Computed properties of Bi4TeS5 (Pmn21)

This crystal was derived from Sb2S3 (Pmn21) by replacing Sb by Bi, then replacing 16.7% of the S by Te in an ordered pattern.

The geometry is from HSE06+D3 (VASP, 450 eV cutoff) under symmetry constraints. Single-point runs followed with the hybrid r2SCANh (VASP). Values from r2SCAN+D3(BJ) (VASP) follow a separate relaxation.

Computing times, on virtual CPUs of a shared Intel Xeon server
Method | k-points | One run
HSE06+D3 (VASP) | 3×1×1 | 5.1 min on 4 CPUs
r2SCAN+D3(BJ) (VASP) | 6×2×2 | 3.7 min on 8 CPUs
r2SCANh (VASP) | 3×1×1 | 3.3 min on 4 CPUs
One run is the wall time to compute the 20-atom cell from scratch, at fixed geometry with those k-points, plus any analysis of its bands, orbitals and charges, which differs between methods. Semilocal runs correct the energies, forces and stresses of HSE06+D3 (VASP) for a coarse k-mesh, and a single run's time leaves them out.

The r2SCANh k-mesh misses a band edge, which was reached by a step of 0.08 eV along the r2SCAN+D3(BJ) bands. Spin-orbit coupling is left out of the properties listed below, though the crystal holds Bi and Te. The formation energy's elemental references include the S8 molecule. HSE06+D3 (VASP): In tests on layered crystals, this functional mostly had a layer's own lattice within 1%, but put the layers 2 to 3% too far apart. r2SCANh is a global hybrid on r2SCAN. The HSE06+D3 k-mesh is coarse, which can put its gap about 0.1 eV off.

The crystal is orthorhombic (Pmn21). Its primitive cell in extended XYZ format, in Å:
20
Lattice="4.0346 0 0 0 11.7613 0 0 0 11.3207" pbc="T T T"
S 0 1.328 4.716
S 2.017 10.434 10.376
S 0 5.366 8.614
S 2.017 6.395 2.953
S 0 7.543 0.239
S 2.017 4.218 5.899
S 0 9.338 3.845
S 2.017 2.424 9.506
S 0 11.307 7.424
S 2.017 0.455 1.763
Te 0 3.801 1.255
Te 2.017 7.96 6.915
Bi 0 1.16 0.056
Bi 2.017 10.602 5.716
Bi 0 3.095 7.246
Bi 2.017 8.666 1.585
Bi 0 6.914 4.699
Bi 2.017 4.848 10.359
Bi 0 9.241 9.141
Bi 2.017 2.521 3.48

Method | Band gap (eV) | Formation energy (eV/atom) | Volume per atom (Å³) | Harmonic-mean electron mass (m_e)
HSE06+D3 | 1.72 | n/a | 26.86 | n/a
r2SCAN+D3(BJ) | 1.39 | −0.427 | 26.76 | 0.291
r2SCANh | 1.92 | n/a | n/a | n/a

Its HSE06+D3 energy of mixing from Bi2S3 and Bi2Te3 in the Pnma structure is +28 meV/atom.